Relaxed structures: YGa4Al

In YGa4Al, one Al atom in 4 was replaced by Ni or Cd. All runs used one cell of 24 atoms, in which the atoms and the lattice relaxed.

YGa4Al (Pmma), relaxed in r2SCAN (doubtful):
{"group": "Pmma", "cell": {"a": 6.146, "b": 4.083, "c": 8.843}, "sites": [["Al", "2e", 0.25, 0, 0.5165], ["Ga", "2b", 0, 0.5, 0], ["Ga", "2e", 0.25, 0, 0.8248], ["Ga", "4j", 0.0146, 0.5, 0.655], ["Y", "2e", 0.25, 0, 0.1674]]}

YGa4Al (Pmma), relaxed in PBEsol:
{"group": "Pmma", "cell": {"a": 6.104, "b": 4.059, "c": 8.788}, "sites": [["Al", "2e", 0.25, 0, 0.5139], ["Ga", "2b", 0, 0.5, 0], ["Ga", "2e", 0.25, 0, 0.8253], ["Ga", "4j", 0.0125, 0.5, 0.6568], ["Y", "2e", 0.25, 0, 0.1664]]}

YGa4Al (Pmma), relaxed in HISS:
{"group": "Pmma", "cell": {"a": 6.171, "b": 4.075, "c": 8.839}, "sites": [["Al", "2f", 0.25, 0.5, 0.514], ["Ga", "2a", 0, 0, 0], ["Ga", "2f", 0.25, 0.5, 0.8239], ["Ga", "4i", 0.016, 0, 0.656], ["Y", "2f", 0.25, 0.5, 0.1668]]}

YGa4Al (Pmma), relaxed in HSE06:
{"group": "Pmma", "cell": {"a": 6.203, "b": 4.093, "c": 8.866}, "sites": [["Al", "2f", 0.25, 0.5, 0.5133], ["Ga", "2a", 0, 0, 0], ["Ga", "2f", 0.25, 0.5, 0.8236], ["Ga", "4i", 0.0149, 0, 0.6564], ["Y", "2f", 0.25, 0.5, 0.1664]]}

Ni substituting for Al in YGa4Al (Pmma), 1 in 4, relaxed in r2SCAN:
{"group": "Fmm2", "cell": {"a": 8.351, "b": 11.906, "c": 17.677}, "sites": [["Al", "4a", 0, 0, 0.1348], ["Al", "8c", 0, 0.193, 0.6083], ["Ga", "4a", 0, 0, 0.2911], ["Ga", "4a", 0, 0, 0.7952], ["Ga", "8c", 0, 0.2497, 0.4599], ["Ga", "16e", 0.2216, 0.1311, 0.0478], ["Ga", "16e", 0.2468, 0.1256, 0.3741], ["Ga", "16e", 0.2491, 0.1186, 0.6985], ["Ni", "4a", 0, 0, 0.6644], ["Y", "4a", 0, 0, 0.4676], ["Y", "4a", 0, 0, 0.9549], ["Y", "8c", 0, 0.2499, 0.787]]}

Ni substituting for Al in YGa4Al (Pmma), 1 in 4, relaxed in PBEsol:
{"group": "Fmm2", "cell": {"a": 8.302, "b": 11.788, "c": 17.526}, "sites": [["Al", "4a", 0, 0, 0.1331], ["Al", "8c", 0, 0.2026, 0.611], ["Ga", "4a", 0, 0, 0.2908], ["Ga", "4a", 0, 0, 0.7935], ["Ga", "8c", 0, 0.25, 0.96], ["Ga", "16e", 0.2279, 0.128, 0.047], ["Ga", "16e", 0.2468, 0.1255, 0.3742], ["Ga", "16e", 0.2497, 0.1195, 0.6996], ["Ni", "4a", 0, 0, 0.6606], ["Y", "4a", 0, 0, 0.4666], ["Y", "4a", 0, 0, 0.9543], ["Y", "8c", 0, 0.2499, 0.788]]}

Ni substituting for Al in YGa4Al (Pmma), 1 in 4, relaxed in HISS:
{"group": "Fmm2", "cell": {"a": 8.359, "b": 11.85, "c": 17.677}, "sites": [["Al", "4a", 0, 0, 0.1335], ["Al", "8c", 0, 0.1982, 0.6107], ["Ga", "4a", 0, 0, 0.2901], ["Ga", "4a", 0, 0, 0.7938], ["Ga", "8c", 0, 0.2497, 0.9612], ["Ga", "16e", 0.2269, 0.1279, 0.0473], ["Ga", "16e", 0.2471, 0.1256, 0.374], ["Ga", "16e", 0.2498, 0.12, 0.1985], ["Ni", "4a", 0, 0, 0.6635], ["Y", "4a", 0, 0, 0.4656], ["Y", "4a", 0, 0, 0.9542], ["Y", "8c", 0, 0.2498, 0.7881]]}

Ni substituting for Al in YGa4Al (Pmma), 1 in 4, relaxed in HSE06:
{"group": "Fmm2", "cell": {"a": 8.397, "b": 11.904, "c": 17.74}, "sites": [["Al", "4a", 0, 0, 0.1332], ["Al", "8c", 0, 0.1982, 0.6109], ["Ga", "4a", 0, 0, 0.2901], ["Ga", "4a", 0, 0, 0.7938], ["Ga", "8c", 0, 0.2499, 0.9611], ["Ga", "16e", 0.227, 0.1278, 0.0472], ["Ga", "16e", 0.2471, 0.1256, 0.374], ["Ga", "16e", 0.2498, 0.1199, 0.1988], ["Ni", "4a", 0, 0, 0.6631], ["Y", "4a", 0, 0, 0.4656], ["Y", "4a", 0, 0, 0.9541], ["Y", "8c", 0, 0.2498, 0.7881]]}

Cd substituting for Al in YGa4Al (Pmma), 1 in 4, relaxed in r2SCAN (doubtful):
{"group": "Fmm2", "cell": {"a": 8.271, "b": 12.283, "c": 17.745}, "sites": [["Al", "4a", 0, 0, 0.1335], ["Al", "8c", 0, 0.2446, 0.1166], ["Cd", "4a", 0, 0, 0.633], ["Ga", "4a", 0, 0, 0.2857], ["Ga", "4a", 0, 0, 0.7909], ["Ga", "8c", 0, 0.2496, 0.4636], ["Ga", "16e", 0.2431, 0.1233, 0.2028], ["Ga", "16e", 0.2492, 0.1317, 0.0468], ["Ga", "16e", 0.2499, 0.1239, 0.3743], ["Y", "4a", 0, 0, 0.4559], ["Y", "4a", 0, 0, 0.9584], ["Y", "8c", 0, 0.2481, 0.7935]]}

Cd substituting for Al in YGa4Al (Pmma), 1 in 4, relaxed in PBEsol:
{"group": "Fmm2", "cell": {"a": 8.209, "b": 12.202, "c": 17.632}, "sites": [["Al", "4a", 0, 0, 0.1314], ["Al", "8c", 0, 0.2482, 0.1179], ["Cd", "4a", 0, 0, 0.6321], ["Ga", "4a", 0, 0, 0.2859], ["Ga", "4a", 0, 0, 0.7904], ["Ga", "8c", 0, 0.2496, 0.4633], ["Ga", "16e", 0.2438, 0.1231, 0.2037], ["Ga", "16e", 0.2478, 0.1304, 0.046], ["Ga", "16e", 0.2496, 0.1246, 0.3747], ["Y", "4a", 0, 0, 0.4558], ["Y", "4a", 0, 0, 0.9574], ["Y", "8c", 0, 0.2483, 0.7936]]}

Cd substituting for Al in YGa4Al (Pmma), 1 in 4, relaxed in HISS:
{"group": "Fmm2", "cell": {"a": 8.27, "b": 12.31, "c": 17.745}, "sites": [["Al", "4a", 0, 0, 0.1321], ["Al", "8c", 0, 0.2463, 0.1175], ["Cd", "4a", 0, 0, 0.6328], ["Ga", "4a", 0, 0, 0.285], ["Ga", "4a", 0, 0, 0.7907], ["Ga", "8c", 0, 0.2496, 0.4639], ["Ga", "16e", 0.2431, 0.1231, 0.2032], ["Ga", "16e", 0.2483, 0.1313, 0.0465], ["Ga", "16e", 0.2498, 0.1241, 0.3743], ["Y", "4a", 0, 0, 0.4554], ["Y", "4a", 0, 0, 0.9577], ["Y", "8c", 0, 0.2481, 0.7938]]}

Cd substituting for Al in YGa4Al (Pmma), 1 in 4, relaxed in HSE06:
{"group": "Fmm2", "cell": {"a": 8.302, "b": 12.365, "c": 17.814}, "sites": [["Al", "4a", 0, 0, 0.1317], ["Al", "8c", 0, 0.2462, 0.1179], ["Cd", "4a", 0, 0, 0.632], ["Ga", "4a", 0, 0, 0.2851], ["Ga", "4a", 0, 0, 0.7904], ["Ga", "8c", 0, 0.2496, 0.464], ["Ga", "16e", 0.2434, 0.1232, 0.2035], ["Ga", "16e", 0.2484, 0.1309, 0.0462], ["Ga", "16e", 0.2498, 0.1244, 0.3745], ["Y", "4a", 0, 0, 0.4551], ["Y", "4a", 0, 0, 0.9573], ["Y", "8c", 0, 0.2481, 0.7939]]}
